Ti2VSnSe8 (P3m1)

Ti2VSnSe8 was built from W2VSnS8 (P3m1; itself made from SnS2 by substitution) by replacing S by Se, then replacing W by Ti.

How was it computed?
rev-vdW-DF2: plane-wave DFT (VASP), gave the structure
r2SCAN+rVV10: meta-GGA DFT (VASP), at the rev-vdW-DF2 geometry
TM: meta-GGA DFT (VASP), at the rev-vdW-DF2 geometry

Computing times, on virtual CPUs of a shared Intel Xeon server
Method | k-points | One run
rev-vdW-DF2 (VASP) | 10×10×1 | not given
r2SCAN+rVV10 (VASP) | 10×10×1 | not given
TM (VASP) | 10×10×1 | not given
PBEsol+DMFT (w2dynamics) | 10×10×2 | 18 min on 8 CPUs
One run is the wall time to compute the 12-atom cell from scratch, at fixed geometry with those k-points, plus any analysis of its bands, orbitals and charges, which differs between methods. DMFT's k-points and times are for primitive cells, which can have fewer atoms, and one run covers its bands and all the iterations of its loop.

TM is Tao and Mo's meta-GGA, which comes from an expansion of the density matrix. The density of states is a broadened average over interpolated bands, and can be 20% or more from the value at the Fermi level itself. The spins were started parallel, and another order may lie lower.

Where are the atoms?
The crystal is trigonal (P3m1). Its primitive cell in extended XYZ format, in Å:
12
Lattice="3.5942 0 0 -1.7971 3.1126 0 0 0 24.3558" pbc="T T T"
Se 0 0 9.233
Se 1.797 1.038 3.125
Se 0 2.075 24.104
Se 0 2.075 6.193
Se 0 0 21.166
Se 1.797 1.038 15.282
Se 0 2.075 12.244
Se 0 2.075 18.242
V 1.797 1.038 19.712
Sn 0 0 1.44
Ti 1.797 1.038 7.716
Ti 0 0 13.767

What does the calculation predict?
Property | Method and value
Formation energy (eV/atom) | rev-vdW-DF2 gives −0.783
Spin moment per atom (μB) | rev-vdW-DF2 gives 0.09, r2SCAN+rVV10 gives 0.09, TM gives 0.09
Volume per atom (Å³) | rev-vdW-DF2 gives 22.71
Density of states within 0.4 eV of E_F (states/eV per atom) | rev-vdW-DF2 gives 0.47, r2SCAN+rVV10 gives 0.38, TM gives 0.42

It has no band gap in rev-vdW-DF2, and the states at the Fermi level are mainly V d, Ti d and Se p. The hybrid HSE06 in the program VASP has no result, as it failed a test of convergence. Dynamical mean-field theory (PBEsol+DMFT in w2dynamics; U = 3.7 eV and J = 0.57 eV on Ti d; U = 4.9 eV and J = 0.64 eV on V d; a static U of 3 eV on Se p) describes the paramagnet at 600 K. Such results depend on U and J, and some true Mott insulators stay metals. The paramagnet is a metal whose quasiparticles are damped, so its mass enhancement is rough. It has a mass enhancement of 1.9 and unscreened d moments of up to 1.1 μB.